Computed properties of Pb2CuO3 (Immm)

The starting structure is that of Ba2CuO3 (Immm), with Ba replaced by Pb.

Structure relaxed by PBE in the program VASP. Relaxed separately: the machine-learned potential MACE-MPA-0.

Computing times, on virtual CPUs of a shared server
Method | k-points | One run
PBE (VASP) | 10×10×10 | 3 min on 4 CPUs
MACE-MPA-0 | n/a | under 1 s on 1 CPU
One run is the wall time to compute the 6-atom cell from scratch, at fixed geometry with those k-points, plus any analysis of its bands, orbitals and charges, which differs between methods.

A machine-learned potential finds that this structure, once disturbed, distorts and gains at least 32 meV per atom. The density of states is a broadened average over interpolated bands, and can be 20% or more from the value at the Fermi level itself.

Orthorhombic, Immm (No. 71), with a = 3.546 Å, b = 4.003 Å, c = 13.164 Å
O 2a (0, 0, 0), 4j (0, 1/2, 0.1475)
Cu 2d (0, 1/2, 0)
Pb 4j (1/2, 0, 0.1476)

At 0 K, MACE-MPA-0 finds it unstable, with imaginary vibration at the zone centre (down to 125i cm⁻¹).

Method | Formation energy (eV/atom) | Volume per atom (Å³) | Density of states at E_F (states/eV per atom)
PBE | −0.828 | 15.57 | 0.15
MACE-MPA-0 | n/a | 15.63 | n/a

It has no band gap in PBE, and the states at the Fermi level are mainly Cu d and O p.